Tetragonal Eu4Cu3In8Ga8 from first principles

The starting structure is that of Sm4Co3Ga16 (P4/mmm), with Sm replaced by Eu, the Ga on one of its sites replaced by In, and Co replaced by Cu.

Method
VASP relaxed the atoms and the lattice in PBE+U, with PBE PAW potentials (Cu, Ga_d, In_d, Eu), a 520 eV cutoff, Gaussian smearing of 0.1 eV, U = 6 eV on Eu f and 4×4×2 k-points along the computed cell's own vectors. The spins are collinear and spin–orbit coupling is left out, so no moment has an orbital part. An atom's moment is the part within a sphere round it, so the atoms' moments needn't add up to the cell's. In a test, a search of spin orders like the one below ended with antiparallel spins for three in four known antiferromagnets, and with parallel ones for seven in eight ferromagnets.

Computing times, on virtual CPUs of a shared server
Method | k-points | Work | Runs | Total CPU time
PBE+U (VASP) | 4×4×2 | 1 cell of 23 atoms, relaxed | 6 | 40 h
A total includes any relaxation, mostly from another method's geometry, and further runs for band edges, spin states, other properties or references, whose cells and meshes can differ.

The PBE+U formation energy is against the pure elements, each relaxed by the same method, and has no fitted corrections. In a test on known compounds, such values lay typically 0.05 eV per atom from measured enthalpies, and over 0.18 in one case of ten. It doesn't show whether the crystal is stable against other compounds.

Structure
The crystal is tetragonal (P4/mmm). Its 23-atom cell in POSCAR format:
Eu4Cu3In8Ga8
1.0
6.6082 0 0
0 6.6082 0
0 0 11.8992
Cu Ga In Eu
3 8 8 4
Direct
0 0.5 0.5
0 0 0
0.5 0 0.5
0 0 0.7859
0.2908 0.2908 0
0.5 0.5 0.8136
0.7092 0.2908 0
0.5 0.5 0.1864
0.7092 0.7092 0
0 0 0.2141
0.2908 0.7092 0
0.7459 0.7459 0.6292
0.7459 0.2541 0.3708
0.2541 0.2541 0.6292
0.2541 0.7459 0.3708
0.7459 0.7459 0.3708
0.7459 0.2541 0.6292
0.2541 0.2541 0.3708
0.2541 0.7459 0.6292
0.5 0 0.8242
0 0.5 0.1758
0 0.5 0.8242
0.5 0 0.1758

Spin moments in μB, in the same order of atoms:
PBE+U: 0.00 0.00 0.00 0.00 0.00 0.00 0.00 0.00 0.00 0.00 0.00 0.00 0.00 0.00 0.00 0.00 0.00 0.00 0.00 6.71 6.71 −6.71 −6.71

Results
Net spin moment of the 23-atom cell: PBE+U gives 0.00 μB
Formation energy: PBE+U gives −0.255 eV/atom
Volume: PBE+U gives 22.59 Å³ per atom

In PBE+U the state given has antiparallel spins that cancel, and no gap or one of under 0.1 eV. Its spins started with sizes of 7 μB on Eu. The crystal was first relaxed from a start with parallel spins, and two other patterns of signs were then tried at that geometry. The lower lay 1 meV per atom of Eu below the first state, so it was relaxed in its turn and is the one given. The first had parallel spins, with a net moment of 28.26 μB for this cell. So small a difference leaves the true order open. The relaxation kept the symmetry of the atoms and their starting spins. Any distortions of under 0.02 Å were then averaged out.